Relaxed structures: CoAl

In CoAl, a fraction x of the Al atoms was replaced by Ga. Every composition used one cell of 6 atoms with 3 of these sites, and the atoms and the lattice relaxed.

CoAl (R-3m), relaxed in r2SCAN (VASP):
{"group": "R-3m", "cell": {"a": 3.99, "c": 4.885}, "sites": [["Al", "3b", 0, 0, 0.5], ["Co", "3a", 0, 0, 0]]}

CoAl (R-3m), relaxed in TM (VASP):
{"group": "R-3m", "cell": {"a": 3.987, "c": 4.881}, "sites": [["Al", "3b", 0, 0, 0.5], ["Co", "3a", 0, 0, 0]]}

Co3Al2Ga (P-3m1), relaxed in PBEsol (VASP):
{"group": "P-3m1", "cell": {"a": 3.998, "c": 4.899}, "sites": [["Al", "2d", "1/3", "2/3", 0.1639], ["Co", "1a", 0, 0, 0], ["Co", "2d", "1/3", "2/3", 0.6661], ["Ga", "1b", 0, 0, 0.5]]}

Co3Al2Ga (P-3m1), relaxed in TM (VASP):
{"group": "P-3m1", "cell": {"a": 3.995, "c": 4.897}, "sites": [["Al", "2d", "1/3", "2/3", 0.1643], ["Co", "1a", 0, 0, 0], ["Co", "2d", "1/3", "2/3", 0.6667], ["Ga", "1b", 0, 0, 0.5]]}

Co3AlGa2 (P-3m1), relaxed in PBEsol (VASP):
{"group": "P-3m1", "cell": {"a": 4.006, "c": 4.909}, "sites": [["Al", "1b", 0, 0, 0.5], ["Co", "1a", 0, 0, 0], ["Co", "2d", "1/3", "2/3", 0.6693], ["Ga", "2d", "1/3", "2/3", 0.1718]]}

CoGa (R-3m), relaxed in r2SCAN (VASP):
{"group": "R-3m", "cell": {"a": 4.02, "c": 4.929}, "sites": [["Co", "3a", 0, 0, 0], ["Ga", "3b", 0, 0, 0.5]]}

CoGa (started in R-3m), relaxed in PBEsol (VASP):
{"group": "Pm-3m", "cell": {"a": 2.84}, "sites": [["Co", "1a", 0, 0, 0], ["Ga", "1b", 0.5, 0.5, 0.5]]}
